Relaxed structures: LaYO3

Shear strain was applied to LaYO3 between [11-20] and [1-100]. The strain is the decrease of the right angle between them, in hundredths of a radian. Indices refer to the conventional cell of the ordered crystal (P-3m1). Only the atoms relaxed in the strained cells.

LaYO3 (P-3m1), relaxed in PBE (Quantum ESPRESSO):
{"group": "P-3m1", "cell": {"a": 3.819, "c": 12.041}, "sites": [["La", "2d", "1/3", "2/3", 0.3682], ["O", "1a", 0, 0, 0], ["O", "1b", 0, 0, 0.5], ["O", "2d", "1/3", "2/3", 0.1625], ["O", "2d", "1/3", "2/3", 0.692], ["Y", "2d", "1/3", "2/3", 0.8832]]}

LaYO3 (P-3m1), +1.12% shear strain between [11-20] and [1-100], relaxed in PBE (Quantum ESPRESSO):
{"group": "P-1", "cell": {"a": 3.8, "b": 3.819, "c": 12.039, "alpha": 90.0, "beta": 90.0, "gamma": 119.52}, "sites": [["La", "2i", 0.3333, 0.6668, 0.6318], ["O", "1a", 0, 0, 0], ["O", "1b", 0, 0, 0.5], ["O", "2i", 0.3333, 0.6652, 0.8375], ["O", "2i", 0.3333, 0.67, 0.308], ["Y", "2i", 0.3333, 0.6713, 0.1168]]}

LaYO3 (P-3m1), +2.25% shear strain between [11-20] and [1-100], relaxed in PBE (Quantum ESPRESSO):
{"group": "P-1", "cell": {"a": 3.781, "b": 3.819, "c": 12.039, "alpha": 90.0, "beta": 90.0, "gamma": 119.03}, "sites": [["La", "2i", 0.3332, 0.667, 0.6318], ["O", "1a", 0, 0, 0], ["O", "1b", 0, 0, 0.5], ["O", "2i", 0.3332, 0.6637, 0.8375], ["O", "2i", 0.3333, 0.6734, 0.308], ["Y", "2i", 0.3334, 0.6759, 0.1168]]}

LaYO3 (P-3m1), +3.38% shear strain between [11-20] and [1-100], relaxed in PBE (Quantum ESPRESSO):
{"group": "P-1", "cell": {"a": 3.763, "b": 3.819, "c": 12.039, "alpha": 90.0, "beta": 90.0, "gamma": 118.54}, "sites": [["La", "2i", 0.3332, 0.6672, 0.6318], ["O", "1a", 0, 0, 0], ["O", "1b", 0, 0, 0.5], ["O", "2i", 0.3331, 0.6622, 0.8375], ["O", "2i", 0.3332, 0.6767, 0.308], ["Y", "2i", 0.3334, 0.6804, 0.1168]]}
